Crystal record: Ba2RuCrO6 (I4/mmm)

The starting structure is that of Ba2OsInO6 (Fm-3m), with In replaced by Cr, and Os replaced by Ru.

Method
VASP relaxed the atoms and the lattice in PBE+U, with PBE PAW potentials (O, Cr_pv, Ru_pv, Ba_sv_GW), a 520 eV cutoff, Gaussian smearing of 0.05 eV, U = 3.7 eV on Cr d and 4×4×3 k-points along the computed cell's own vectors. r2SCAN was run once at that geometry, with no U, from the same starting spins. Its potential for Cr has the 3p shell in the core. The spins are collinear and spin–orbit coupling is left out, so no moment has an orbital part. An atom's moment is the part within a sphere round it, so the atoms' moments needn't add up to the cell's. In a test, such moments on V to Ni lay typically 0.2 to 0.4 μB from measured ordered moments. In a test, a search of spin orders like the one below ended with antiparallel spins for three in four known antiferromagnets, and with parallel ones for seven in eight ferromagnets.

Computing times, on virtual CPUs of a shared Intel Xeon server
Method | k-points | Work | Runs | Total CPU time
PBE+U (VASP) | 4×4×3 | 1 cell of 20 atoms, relaxed | 14 | 5.7 h
r2SCAN (VASP) | 4×4×3 | 1 cell of 20 atoms, fixed geometry | 1 | 3.3 h
A total includes any relaxation, mostly from another method's geometry, and further runs for band edges, spin states, other properties or references, whose cells and meshes can differ.

The relaxed crystal lies within 0.1 Å of the higher symmetry Fm-3m. In a test of crystals so near a higher symmetry, about one in twenty had stopped over 1 meV per atom short of its minimum. The PBE+U formation energy is against the pure elements, each relaxed by the same method but with no U on Cr. It includes the fitted corrections of Wang et al. (2021) that the Materials Project uses: −0.687 eV for each O and −1.999 eV for each Cr. In a test on known compounds, such values lay typically 0.05 eV per atom from measured enthalpies, and over 0.18 in one case of ten. It doesn't show whether the crystal is stable against other compounds.

Structure
The crystal is tetragonal (I4/mmm). Its 20-atom cell in POSCAR format:
Ba2RuCrO6
1.0
0 4.01 -4.01
0 -4.01 -4.01
-8.1142 0 0
O Cr Ru Ba
12 2 2 4
Direct
0 0.0019 0.7539
0 0.0019 0.2457
0.7468 0.255 0.4998
0.2531 0.7488 0.4998
0.2531 0.255 0.4998
0.7468 0.7488 0.4998
0.5 0.5019 0.2539
0.5 0.5019 0.7457
0.2468 0.755 0.9998
0.7531 0.2488 0.9998
0.7531 0.755 0.9998
0.2468 0.2488 0.9998
0 0.0019 0.4998
0.5 0.5019 0.9998
0 0.0019 0.9998
0.5 0.5019 0.4998
0 0.5019 0.7498
0 0.5019 0.2498
0.5 0.0019 0.2498
0.5 0.0019 0.7498

Spin moments in μB, in the same order of atoms:
PBE+U: 0.12 0.12 −0.13 −0.13 −0.13 −0.13 −0.12 −0.12 0.13 0.13 0.13 0.13 2.81 −2.81 1.75 −1.75 0.00 0.00 0.00 0.00
r2SCAN: 0.12 0.12 −0.12 −0.12 −0.12 −0.12 −0.12 −0.12 0.12 0.12 0.12 0.12 2.70 −2.70 1.85 −1.85 0.00 0.00 0.00 0.00

Results
Property | Method and value
Net spin moment of the 20-atom cell | PBE+U gives 0.00 μB, r2SCAN gives 0.00 μB
Formation energy | PBE+U gives −2.462 eV/atom
Volume | PBE+U gives 13.05 Å³ per atom

In PBE+U the state given has antiparallel spins that cancel, and a gap at the computed k-points. Its spins started with sizes of 4 μB on Cr. The cell was doubled to hold this order. The crystal was first relaxed from a start with parallel spins, and two other patterns of signs were then tried at that geometry. The lower lay 61 meV per atom of Cr below the first state, so it was relaxed in its turn and was taken further. The first had parallel spins, with a net moment of 7.21 μB for this cell. An order that wasn't tried may lie lower. While the symmetry was kept, the lowest of these states had partly filled d levels and no gap. So it was relaxed again with no symmetry, which lets the d orbitals fill otherwise. That lowered it by 42 meV per atom, and gave the structure and values here. The orders weren't compared again. Any distortions of under 0.02 Å were then averaged out. The crystal started in the space group Fm-3m and ended in I4/mmm. That change may belong to this one state at 0 K, and need not be seen in a sample.